Relaxed structures: PuSb

Films of PuSb with (001) faces were cut to different thicknesses. Each has the bulk's composition, and bare surfaces. The in-plane lattice was held at the bulk's, and all atoms relaxed.

The (001) surface of PuSb (Fm-3m), 6.1 Å film, spin-polarized, relaxed in PBEsol (our DFT code):
4
Lattice="4.3529 0 0 0 4.3529 0 0 0 16.0673" pbc="T T F"
Sb 0 0 6.245
Pu 2.176 2.176 6.731
Pu 0 0 9.337
Sb 2.176 2.176 9.822

The (001) surface of PuSb (Fm-3m), 6.1 Å film, spin-polarized, relaxed in r2SCAN (VASP):
4
Lattice="4.4559 0 0 0 4.4559 0 0 0 16.0673" pbc="T T F"
Sb 0 0 6.304
Pu 2.228 2.228 6.623
Pu 0 0 9.445
Sb 2.228 2.228 9.763

The (001) surface of PuSb (Fm-3m), 15.3 Å film, spin-polarized, relaxed in PBEsol (our DFT code):
10
Lattice="4.3529 0 0 0 4.3529 0 0 0 25.2691" pbc="T T F"
Sb 0 0 6.382
Pu 2.176 2.176 6.569
Pu 0 0 9.525
Sb 2.176 2.176 9.587
Sb 0 0 12.635
Pu 2.176 2.176 12.635
Pu 0 0 15.744
Sb 2.176 2.176 15.682
Pu 2.176 2.176 18.7
Sb 0 0 18.887
